Relaxed structures: CsLiTeO4

In CsLiTeO4, one Te atom in 4 was replaced by V, Mo or Ta. All runs used one cell of 28 atoms, in which the atoms and the lattice relaxed.

V substituting for Te in CsLiTeO4 (I-4), 1 in 4, spin-polarized, relaxed in PBE (VASP):
{"group": "I-4", "cell": {"a": 8.514, "c": 16.364}, "sites": [["Cs", "4e", 0, 0, 0.2444], ["Cs", "4f", 0, 0.5, 0.5007], ["Li", "8g", 0.2479, 0.7497, 0.6239], ["O", "8g", 0.0669, 0.8368, 0.5654], ["O", "8g", 0.0713, 0.3382, 0.815], ["O", "8g", 0.0735, 0.3398, 0.3155], ["O", "8g", 0.0927, 0.8598, 0.0589], ["Te", "2b", 0, 0, 0.5], ["Te", "2c", 0, 0.5, 0.25], ["Te", "2d", 0, 0.5, 0.75], ["V", "2a", 0, 0, 0]]}

Mo substituting for Te in CsLiTeO4 (I-4), 1 in 4, relaxed in PBE (VASP):
{"group": "I-4", "cell": {"a": 8.515, "c": 16.462}, "sites": [["Cs", "4e", 0, 0, 0.247], ["Cs", "4f", 0, 0.5, 0.5001], ["Li", "8g", 0.2486, 0.7509, 0.625], ["Mo", "2a", 0, 0, 0], ["O", "8g", 0.0688, 0.8373, 0.5649], ["O", "8g", 0.0697, 0.3379, 0.315], ["O", "8g", 0.0717, 0.3384, 0.8147], ["O", "8g", 0.0861, 0.8521, 0.0623], ["Te", "2b", 0, 0, 0.5], ["Te", "2c", 0, 0.5, 0.25], ["Te", "2d", 0, 0.5, 0.75]]}

Ta substituting for Te in CsLiTeO4 (I-4), 1 in 4, spin-polarized, relaxed in PBE (VASP):
{"group": "I-4", "cell": {"a": 8.561, "c": 16.505}, "sites": [["Cs", "4e", 0, 0, 0.2475], ["Cs", "4f", 0, 0.5, 0.5007], ["Li", "8g", 0.2437, 0.2464, 0.3739], ["O", "8g", 0.064, 0.3363, 0.3147], ["O", "8g", 0.0661, 0.8378, 0.5651], ["O", "8g", 0.0754, 0.3404, 0.8141], ["O", "8g", 0.0942, 0.8463, 0.0637], ["Ta", "2a", 0, 0, 0], ["Te", "2b", 0, 0, 0.5], ["Te", "2c", 0, 0.5, 0.25], ["Te", "2d", 0, 0.5, 0.75]]}
